Relaxed structures: Cs3GaF6

Films of Cs3GaF6 with (11-20) faces were cut to different thicknesses. Each has the bulk's composition, and bare surfaces. Indices refer to the conventional cell of the ordered crystal (R-3). The in-plane lattice was held at the bulk's, and all atoms relaxed.

Cs3GaF6 (R-3), relaxed in PBEsol:
{"group": "R-3", "cell": {"a": 6.714, "c": 15.676}, "sites": [["Cs", "3a", 0, 0, 0], ["Cs", "6c", 0, 0, 0.255], ["F", "18f", 0.0711, 0.2601, 0.5706], ["Ga", "3b", 0, 0, 0.5]]}

Cs3GaF6 (R-3), relaxed in r2SCAN:
{"group": "R-3", "cell": {"a": 6.727, "c": 15.837}, "sites": [["Cs", "3a", 0, 0, 0], ["Cs", "6c", 0, 0, 0.2535], ["F", "18f", 0.0731, 0.4854, 0.2361], ["Ga", "3b", 0, 0, 0.5]]}

The (11-20) surface of Cs3GaF6 (R-3), 6.7 Å film, relaxed in HSE06:
20
Lattice="6.6077 0.0243 0 -0.3918 9.4621 0 0 0 19.3713" pbc="T T F"
F 1.89 0.042 7.17
F 4.326 9.444 7.17
Cs 3.108 4.743 7.566
Cs -0.082 2.009 8.161
Cs 6.298 7.477 8.161
Ga 3.304 0.012 8.391
F 3.337 1.947 8.411
F 2.879 7.54 8.411
F 1.129 4.698 9.542
F 5.087 4.788 9.542
F 1.979 0.045 9.829
F 4.237 9.441 9.829
F 6.379 2.821 10.96
Ga -0.196 4.731 10.981
F -0.163 6.665 10.96
Cs 3.19 2.734 11.21
Cs 3.026 6.752 11.21
Cs 0 0 11.805
F 1.218 4.701 12.201
F 4.998 4.785 12.201

The (11-20) surface of Cs3GaF6 (R-3), 6.7 Å film, relaxed in PBEsol:
20
Lattice="6.5063 -0.0005 0 -0.4208 9.3397 0 0 0 19.3713" pbc="T T F"
F 1.834 0.037 7.161
F 4.252 9.302 7.163
Cs 3.043 4.67 7.57
Cs -0.078 1.978 8.206
Cs 6.165 7.361 8.206
Ga 3.253 0 8.38
F 3.293 1.94 8.402
F 2.792 7.399 8.402
F 1.119 4.629 9.546
F 4.97 4.71 9.544
F 1.924 0.041 9.825
F 4.158 9.299 9.827
F 6.256 2.729 10.969
Ga -0.21 4.67 10.991
F -0.17 6.61 10.969
Cs 3.121 2.691 11.165
Cs 2.964 6.648 11.166
Cs 6.506 -0.001 11.801
F 1.209 4.633 12.21
F 4.876 4.706 12.208

The (11-20) surface of Cs3GaF6 (R-3), 6.7 Å film, relaxed in r2SCAN:
20
Lattice="6.5558 0.0279 0 -0.3832 9.3842 0 0 0 19.3713" pbc="T T F"
F 1.869 0.032 7.151
F 4.304 9.38 7.151
Cs 3.086 4.706 7.548
Cs -0.069 1.997 8.192
Cs 6.241 7.415 8.192
Ga 3.278 0.014 8.371
F 3.292 1.944 8.393
F 2.881 7.468 8.393
F 1.133 4.675 9.564
F 5.04 4.738 9.564
F 1.954 0.031 9.808
F 4.219 9.381 9.808
F 6.35 2.79 10.978
Ga -0.192 4.692 11.001
F -0.178 6.623 10.978
Cs 3.155 2.709 11.18
Cs 3.018 6.703 11.18
Cs 0 0 11.824
F 1.218 4.674 12.22
F 4.955 4.738 12.22

The (11-20) surface of Cs3GaF6 (R-3), 10.1 Å film, relaxed in HSE06:
30
Lattice="6.6077 0.0243 0 -0.3918 9.4621 0 0 0 22.7279" pbc="T T F"
F 1.533 9.341 6.767
F 4.359 9.27 6.806
Cs -0.037 1.87 7.595
Cs -0.261 7.356 7.927
F 3.371 1.88 7.985
Ga 2.931 9.41 7.996
F 2.873 7.482 8.258
Cs 3.253 4.66 8.704
F 1.966 0.081 9.385
F 6.253 4.462 9.442
F 4.241 9.468 9.422
F -0.063 6.6 11.024
F 1.694 4.581 11.247
Cs 2.873 7.458 11.336
Cs 0 0 11.364
Cs 3.343 2.028 11.392
Ga -0.196 4.731 11.364
F 4.521 4.905 11.481
F 6.278 2.887 11.704
F 1.975 0.019 13.306
F -0.037 5.024 13.286
F 4.25 9.405 13.343
Cs 2.963 4.826 14.024
F 3.343 2.004 14.47
Ga 3.285 0.076 14.732
F 2.844 7.607 14.743
Cs 6.477 2.131 14.801
Cs 6.253 7.617 15.133
F 1.857 0.216 15.922
F 4.683 0.145 15.961

The (11-20) surface of Cs3GaF6 (R-3), 10.1 Å film, relaxed in PBEsol:
30
Lattice="6.5063 -0.0005 0 -0.4208 9.3397 0 0 0 22.7279" pbc="T T F"
F 4.283 9.118 6.821
F 1.444 9.202 6.786
Cs -0.036 1.836 7.672
F 3.329 1.864 8.01
Cs -0.296 7.26 7.996
Ga 2.851 9.269 8.009
F 2.787 7.339 8.29
Cs 3.194 4.581 8.75
F 1.918 0.071 9.411
F 6.136 4.371 9.44
F 4.165 9.324 9.441
F -0.072 6.542 11.016
F 1.683 4.51 11.25
Cs 2.794 7.364 11.332
Cs 0 0 11.364
Cs 3.292 1.976 11.396
Ga -0.21 4.67 11.364
F 4.403 4.829 11.478
F 6.157 2.797 11.712
F 1.92 0.016 13.287
F -0.051 4.968 13.288
F 4.167 9.269 13.317
Cs 2.892 4.758 13.978
F 3.299 2 14.438
Ga 3.234 0.07 14.719
Cs 6.381 2.079 14.732
F 2.757 7.476 14.718
Cs 6.122 7.503 15.056
F 4.641 0.137 15.942
F 1.802 0.221 15.907

The (11-20) surface of Cs3GaF6 (R-3), 10.1 Å film, relaxed in r2SCAN:
30
Lattice="6.5558 0.0279 0 -0.3832 9.3842 0 0 0 22.7279" pbc="T T F"
F 4.33 9.212 6.804
F 1.508 9.258 6.782
Cs -0.032 1.862 7.687
F 3.323 1.872 8.018
Cs -0.283 7.293 7.982
Ga 2.911 9.33 7.998
F 2.874 7.41 8.26
Cs 3.199 4.627 8.718
F 1.951 0.056 9.399
F 6.244 4.45 9.441
F 4.228 9.391 9.417
F -0.083 6.563 11.053
F 1.699 4.572 11.278
Cs 2.871 7.407 11.344
Cs 0 0 11.364
Cs 3.301 2.005 11.384
Ga -0.192 4.692 11.364
F 4.474 4.84 11.45
F 6.256 2.849 11.675
F 1.945 0.021 13.311
F -0.072 4.962 13.286
F 4.222 9.356 13.329
Cs 2.974 4.785 14.01
F 3.298 2.002 14.468
Ga 3.262 0.082 14.73
Cs 6.456 2.119 14.746
F 2.849 7.541 14.71
Cs 6.204 7.55 15.041
F 1.842 0.2 15.924
F 4.664 0.154 15.946

The (11-20) surface of Cs3GaF6 (R-3), 13.4 Å film, relaxed in HSE06:
40
Lattice="6.6077 0.0243 0 -0.3918 9.4621 0 0 0 26.0845" pbc="T T F"
F 1.847 0.078 6.938
F 4.679 0.055 6.968
Cs 3.097 4.804 7.632
Cs 6.23 7.578 8.04
Cs 6.496 2.063 8.103
Ga 3.249 0.069 8.162
F 3.26 2.004 8.229
F 2.846 7.598 8.248
F 5.359 4.764 9.35
F 1.902 0.089 9.576
F 4.561 0.067 9.608
F 1.374 4.691 9.881
F -0.173 6.683 10.908
Ga 6.4 4.8 10.982
Cs 3.162 2.466 11.121
F 6.36 2.891 11.054
Cs 2.853 7.146 11.182
Cs 6.544 0.043 11.706
F 4.802 4.877 12.012
F 0.892 4.825 12.543
F 1.824 9.38 13.541
F 4.522 9.352 14.073
Cs 3.172 4.724 14.379
Cs -0.137 7.059 14.902
F 3.356 1.876 15.03
Cs -0.054 2.277 14.964
Ga 2.924 9.43 15.102
F 2.889 7.522 15.176
F 1.734 0.052 16.203
F 1.206 4.654 16.508
F 5.155 4.701 16.477
F 3.965 9.466 16.735
F -0.13 6.608 17.837
F 6.455 2.763 17.855
Ga -0.141 4.674 17.923
Cs 3.22 2.704 17.981
Cs 3.093 6.651 18.045
Cs -0.381 9.401 18.452
F 1.261 4.665 19.147
F 5.037 4.712 19.117

The (11-20) surface of Cs3GaF6 (R-3), 13.4 Å film, relaxed in PBEsol:
40
Lattice="6.5063 -0.0005 0 -0.4208 9.3397 0 0 0 26.0845" pbc="T T F"
F 4.626 0.034 6.989
F 1.783 0.069 6.97
Cs 3.022 4.725 7.603
Cs 6.088 7.455 8.104
Ga 3.196 0.052 8.188
Cs 6.391 2.008 8.17
F 3.211 1.994 8.254
F 2.762 7.451 8.272
F 5.157 4.678 9.395
F 4.514 0.045 9.636
F 1.856 0.074 9.615
F 1.305 4.62 9.792
F -0.187 6.623 10.906
F 6.238 2.798 11.05
Ga 6.282 4.711 10.975
Cs 3.101 2.476 11.09
Cs 2.799 7.001 11.154
Cs 6.452 0.019 11.718
F 4.728 4.799 12.074
F 0.958 4.751 12.475
F 1.664 9.258 13.61
F 4.4 9.21 14.01
Cs 3.097 4.65 14.367
Cs -0.177 7.008 14.93
F 3.311 1.871 15.035
Cs -0.059 2.194 14.994
Ga 2.847 9.298 15.109
F 2.809 7.386 15.179
F 1.738 0.05 16.292
F 5.035 4.624 16.448
F 1.187 4.595 16.469
F 3.971 9.33 16.689
F 6.338 2.675 17.83
F -0.14 6.559 17.812
Cs 3.158 2.661 17.915
Ga -0.153 4.618 17.897
Cs 3.041 6.554 17.98
Cs -0.4 9.284 18.482
F 1.26 4.601 19.114
F 4.923 4.635 19.095

The (11-20) surface of Cs3GaF6 (R-3), 13.4 Å film, relaxed in r2SCAN:
40
Lattice="6.5558 0.0279 0 -0.3832 9.3842 0 0 0 26.0845" pbc="T T F"
F 1.826 0.077 6.97
F 4.651 0.065 6.992
Cs 3.068 4.77 7.624
Cs 6.182 7.506 8.111
Ga 3.229 0.072 8.19
Cs 6.458 2.065 8.165
F 3.228 2.003 8.267
F 2.846 7.528 8.285
F 5.249 4.732 9.431
F 1.891 0.082 9.606
F 4.542 0.078 9.629
F 1.334 4.669 9.858
Ga 6.353 4.768 11.011
F -0.177 6.643 10.956
F 6.324 2.864 11.084
Cs 3.134 2.461 11.157
Cs 2.867 7.09 11.224
Cs 6.502 0.055 11.702
F 4.798 4.838 12.094
F 0.942 4.78 12.533
F 1.761 9.31 13.551
F 4.461 9.28 13.99
Cs 3.141 4.679 14.383
Cs -0.047 2.245 14.927
Cs -0.164 7.001 14.861
F 3.318 1.87 15
F 2.88 7.447 15.128
Ga 2.906 9.35 15.073
F 1.752 0.037 16.226
F 1.196 4.624 16.479
F 5.1 4.656 16.456
F 4.01 9.387 16.654
F 6.414 2.731 17.818
F -0.143 6.562 17.799
Cs 3.184 2.669 17.919
Ga -0.142 4.634 17.894
Cs 3.077 6.612 17.973
Cs -0.365 9.321 18.46
F 1.26 4.629 19.114
F 4.991 4.669 19.092
